Crystal record: Zn4SeTe3 (P4/mmm)

This crystal was derived from Pb4SeTe3 (P4/mmm) by replacing Pb by Zn.

Method
Our DFT code relaxed the cell in r2SCAN, with our DFT code's soft PAW datasets, plane waves to 500 eV, Gaussian smearing of 0.1 eV. A copy was also relaxed with the hybrid HSE06 (our DFT code), PBEsol (our DFT code) and the machine-learned potential SevenNet-0.

Computing times, on virtual CPUs of a shared AMD EPYC server
Method | k-points | One run
r2SCAN (our DFT code) | 9×9×3 | 44 s on 1 CPU
r2SCAN (VASP) | 9×9×3 | not given
PBEsol (our DFT code) | 9×9×3 | 26 s on 1 CPU
MS2 (VASP) | 9×9×3 | not given
TASK (VASP) | 9×9×3 | not given
HISS (our DFT code) | 9×9×3 | 58 s on 8 CPUs
HSE06 (our DFT code) | 9×9×3 | 44 s on 8 CPUs
SevenNet-0 | n/a | under 1 s on 1 CPU
One run is the wall time to compute the 8-atom cell from scratch, at fixed geometry with those k-points, plus any analysis of its bands, orbitals and charges, which differs between methods.

A machine-learned potential finds that this structure, once disturbed, distorts and gains at least 306 meV per atom. HSE06 tends to make a metal's bands too wide and its moments too large, so a GGA is often nearer to measurement. The density of states is a broadened average over interpolated bands, and can be 20% or more from the value at the Fermi level itself.

Structure
data_Zn4SeTe3
_symmetry_space_group_name_H-M 'P4/mmm'
_symmetry_Int_Tables_number 123
_cell_length_a 3.977
_cell_length_b 3.977
_cell_length_c 11.357
_cell_angle_alpha 90
_cell_angle_beta 90
_cell_angle_gamma 90
loop_
_atom_site_label
_atom_site_fract_x
_atom_site_fract_y
_atom_site_fract_z
Se1 0.5 0.5 0.5
Te1 0.5 0.5 0
Te2 0 0 0.2579
Zn1 0 0 0
Zn2 0 0 0.5
Zn3 0.5 0.5 0.2678

Stability
At 0 K, r2SCAN finds it unstable, with imaginary vibration at the zone centre (down to 85i cm⁻¹).

Properties
Property | r2SCAN | HSE06 | PBEsol | SevenNet-0
Formation energy (eV/atom) | −0.281 | −0.314 | −0.204 | −0.251
Volume per atom (Å³) | 22.45 | 22.60 | 21.66 | 22.91
Bulk modulus (GPa) | n/a | 60 | 66 | 51
Density of states at E_F (states/eV per atom) | 0.38 | 0.29 | 0.43 | n/a
Shear modulus (GPa) | n/a | 29 | 31 | 16
Debye temperature from elasticity (K) | n/a | 245 | 252 | 186
Highest phonon at Γ (cm⁻¹) | 154 | 147 | 158 | 151

It has no band gap in r2SCAN. It has none in HISS or HSE06 either.